Relaxed structures: TiPdSi

In TiPdSi, one Ti atom in 8 was replaced by Zr or Nb. All runs used one cell of 24 atoms, in which the atoms and the lattice relaxed.

TiPdSi (Pnma), relaxed in r2SCAN-L (VASP):
{"group": "Pnma", "cell": {"a": 6.349, "b": 3.776, "c": 7.427}, "sites": [["Pd", "4c", 0.1453, 0.25, 0.5622], ["Si", "4c", 0.2477, 0.75, 0.3739], ["Ti", "4c", 0.0307, 0.25, 0.1767]]}

Zr substituting for Ti in TiPdSi (Pnma), 1 in 8, relaxed in r2SCAN (our DFT code):
24
Lattice="-6.3806 3.7836 -0.0083 6.3806 3.7836 0.0083 -0.0098 -3.7836 -7.4178" pbc="T T T"
Pd -2.279 0.946 -6.971
Pd 4.115 0.946 -6.937
Si -4.763 0.946 -6.467
Si 1.62 0.946 -6.504
Ti -0.186 -0.954 -6.104
Ti -0.186 2.846 -6.104
Ti -3.384 2.848 -5.033
Ti 2.996 2.828 -5.024
Si -1.545 0.946 -4.7
Si 4.811 0.946 -4.628
Pd 0.912 0.946 -4.195
Pd 0.915 4.73 -4.164
Pd -0.928 -0.951 -3.253
Pd -0.928 2.843 -3.253
Si 1.519 2.799 -2.781
Si -4.862 2.877 -2.789
Zr -3.008 0.946 -2.394
Ti 3.364 0.946 -2.398
Ti 0.194 0.946 -1.283
Ti 0.187 4.73 -1.313
Si 4.783 2.817 -0.903
Si -1.598 2.859 -0.911
Pd -4.122 2.856 -0.457
Pd 2.259 2.819 -0.449

Zr substituting for Ti in TiPdSi (Pnma), 1 in 8, relaxed in PBEsol (our DFT code):
24
Lattice="-6.3343 3.7617 -0.0075 6.3343 3.7617 0.0075 -0.0088 -3.7617 -7.3853" pbc="T T T"
Pd -2.259 0.94 -6.943
Pd 4.087 0.94 -6.913
Si 1.61 0.94 -6.473
Si -4.726 0.94 -6.436
Ti -0.186 -0.949 -6.078
Ti -0.186 2.83 -6.078
Ti -3.362 2.83 -5.009
Ti 2.972 2.813 -5.001
Si -1.531 0.94 -4.679
Si 4.778 0.94 -4.612
Pd 0.909 0.94 -4.172
Pd 0.912 4.702 -4.14
Pd -0.924 -0.945 -3.244
Pd -0.924 2.826 -3.244
Si 1.507 2.783 -2.764
Si -4.828 2.859 -2.772
Zr -2.985 0.94 -2.385
Ti 3.344 0.94 -2.387
Ti 0.193 0.94 -1.278
Ti 0.188 4.702 -1.308
Si -1.588 2.841 -0.91
Si 4.746 2.801 -0.903
Pd -4.093 2.839 -0.451
Pd 2.242 2.803 -0.443

Zr substituting for Ti in TiPdSi (Pnma), 1 in 8, relaxed in r2SCAN-L (VASP):
24
Lattice="-6.3922 3.7921 -0.0071 6.3922 3.7921 0.0071 -0.0083 -3.7921 -7.4573" pbc="T T T"
Pd -2.282 0.948 -7.008
Pd 4.123 0.948 -6.975
Si -4.787 0.948 -6.499
Si 1.608 0.948 -6.536
Ti -0.194 -0.957 -6.135
Ti -0.194 2.853 -6.135
Ti 2.994 2.835 -5.052
Ti -3.398 2.853 -5.059
Si -1.563 0.948 -4.727
Si 4.803 0.948 -4.656
Pd 0.915 0.948 -4.219
Pd 0.919 4.74 -4.185
Pd -0.928 -0.954 -3.271
Pd -0.928 2.85 -3.271
Si 1.538 2.804 -2.792
Si -4.854 2.884 -2.799
Zr -3.005 0.948 -2.404
Ti 3.379 0.948 -2.409
Ti 0.202 0.948 -1.294
Ti 0.197 4.74 -1.322
Si 4.808 2.824 -0.912
Si -1.584 2.864 -0.919
Pd 2.262 2.826 -0.451
Pd -4.13 2.863 -0.458

Nb substituting for Ti in TiPdSi (Pnma), 1 in 8, relaxed in r2SCAN (our DFT code):
24
Lattice="-6.344 3.7743 0.0034 6.344 3.7743 -0.0034 0.0041 -3.7743 -7.3868" pbc="T T T"
Pd -2.241 0.944 -6.916
Pd 4.095 0.944 -6.925
Si -4.73 0.944 -6.465
Si 1.618 0.944 -6.454
Ti -0.184 -0.942 -6.09
Ti -0.184 2.829 -6.09
Ti -3.357 2.827 -4.99
Ti 2.987 2.835 -4.993
Si -1.541 0.944 -4.615
Si 4.783 0.944 -4.627
Pd 0.918 4.718 -4.174
Pd 0.938 0.944 -4.144
Pd -0.906 -0.956 -3.245
Pd -0.906 2.844 -3.245
Si -4.796 2.83 -2.754
Si 1.548 2.832 -2.758
Nb -2.988 0.944 -2.402
Ti 3.369 0.944 -2.383
Ti 0.176 0.944 -1.304
Ti 0.203 4.718 -1.306
Si -1.619 2.834 -0.936
Si 4.725 2.827 -0.939
Pd -4.101 2.836 -0.442
Pd 2.243 2.825 -0.445

Nb substituting for Ti in TiPdSi (Pnma), 1 in 8, relaxed in PBEsol (our DFT code):
24
Lattice="-6.295 3.7578 0.0034 6.295 3.7578 -0.0034 0.0041 -3.7578 -7.3534" pbc="T T T"
Pd -2.222 0.939 -6.891
Pd 4.069 0.939 -6.901
Si -4.693 0.939 -6.434
Si 1.609 0.939 -6.423
Ti -0.186 -0.937 -6.057
Ti -0.186 2.816 -6.057
Ti -3.333 2.814 -4.969
Ti 2.962 2.822 -4.973
Si -1.529 0.939 -4.598
Si 4.746 0.939 -4.608
Pd 0.932 0.939 -4.122
Pd 0.914 4.697 -4.148
Pd -0.904 -0.951 -3.234
Pd -0.904 2.83 -3.234
Si -4.76 2.818 -2.742
Si 1.535 2.818 -2.745
Nb -2.961 0.939 -2.388
Ti 3.344 0.939 -2.371
Ti 0.179 0.939 -1.303
Ti 0.205 4.697 -1.303
Si -1.606 2.823 -0.931
Si 4.688 2.813 -0.935
Pd -4.072 2.823 -0.436
Pd 2.223 2.814 -0.439

Nb substituting for Ti in TiPdSi (Pnma), 1 in 8, relaxed in r2SCAN-L (VASP):
24
Lattice="-6.3554 3.7837 0.0041 6.3554 3.7837 -0.0041 0.0048 -3.7837 -7.4264" pbc="T T T"
Pd -2.244 0.946 -6.953
Pd 4.103 0.946 -6.964
Si -4.754 0.946 -6.497
Si 1.606 0.946 -6.486
Ti -0.192 -0.945 -6.121
Ti -0.192 2.837 -6.121
Ti -3.371 2.835 -5.017
Ti 2.985 2.841 -5.021
Si 4.777 0.946 -4.655
Si -1.56 0.946 -4.642
Pd 0.94 0.946 -4.167
Pd 0.922 4.73 -4.195
Pd -0.907 -0.959 -3.263
Pd -0.907 2.851 -3.263
Si -4.789 2.839 -2.765
Si 1.566 2.837 -2.77
Nb -2.986 0.946 -2.412
Ti 3.384 0.946 -2.396
Ti 0.182 0.946 -1.313
Ti 0.214 4.73 -1.316
Si -1.607 2.842 -0.944
Si 4.748 2.834 -0.948
Pd -4.108 2.844 -0.442
Pd 2.247 2.832 -0.446
